Relaxed structures: IrAl2

In IrAl2, every Ir atom was replaced by Ru, Rh or Pt. Each began in the structure of IrAl2, and the atoms and the lattice relaxed within its symmetry.

PtAl2 (P4/mmm), unstable to distortion according to a learned potential, relaxed in PBEsol (VASP):
{"group": "P4/mmm", "cell": {"a": 4.191, "c": 2.97}, "sites": [["Al", "2f", 0, 0.5, 0], ["Pt", "1b", 0, 0, 0.5]]}
